Crystal record: SnZrO3 (R-3)

The starting structure is a calculated one from the Alexandria database (agm002172847).

We optimised the atoms and lattice with plane-wave r2SCAN+rVV10 in our DFT code, keeping the symmetry. We then ran G0W0@r2SCAN (VASP) on the result. For comparison we relaxed it with rVV10 (our DFT code).

Computing times, on virtual CPUs of a shared AMD EPYC server
Method | k-points | One run
r2SCAN+rVV10 (our DFT code) | 5×5×5 | 30 s on 1 CPU
r2SCAN+rVV10 (VASP) | 5×5×5 | not given
rVV10 (our DFT code) | 5×5×5 | 20 s on 1 CPU
r2SCAN (our DFT code) | 5×5×5 | 15 s on 1 CPU
TASK (VASP) | 5×5×5 | not given
HSE06 (VASP) | 3×3×3 | not given
G0W0@r2SCAN (VASP) | 4×4×4 | not given
One run is the wall time to compute the 10-atom cell from scratch, at fixed geometry with those k-points, plus any analysis of its bands, orbitals and charges, which differs between methods. Semilocal runs correct the energies, forces and stresses of HSE06 (VASP) for a coarse k-mesh, and a single run's time leaves them out.

The G0W0@r2SCAN gap is rough, as its basis and k-mesh aren't fully converged.

The crystal is trigonal (R-3). Its primitive cell in POSCAR format:
SnZrO3
1.0
5.4243 0 0
-2.7122 4.6976 0
0 -3.1317 6.7616
O Zr Sn
6 2 2
Direct
0.7883 0.8933 0.3374
0.2117 0.1067 0.6626
0.105 0.5491 0.3374
0.895 0.4509 0.6626
0.4441 0.2325 0.3374
0.5559 0.7675 0.6626
0.8324 0.6647 0.4971
0.1676 0.3353 0.5029
0.608 0.216 0.8239
0.392 0.784 0.1761

Zr has 6 O at 2.09 to 2.10 Å; Sn has 3 O at 2.15 Å.

At 0 K, rVV10 finds no imaginary vibration at the zone centre.

Property | r2SCAN+rVV10 | G0W0@r2SCAN | rVV10
Band gap (eV) | 2.36 | 3.48 | 2.17
Formation energy (eV/atom) | −2.706 | n/a | −2.656
Volume per atom (Å³) | 17.23 | n/a | 17.52
Bulk modulus (GPa) | n/a | n/a | 41
Harmonic-mean electron mass (m_e) | n/a | n/a | 1.069
Harmonic-mean hole mass (m_e) | 0.57 | n/a | 0.64

In r2SCAN+rVV10 the gap is indirect; the valence edge is mainly Sn s and O p; the conduction edge is mainly Zr d and Sn p.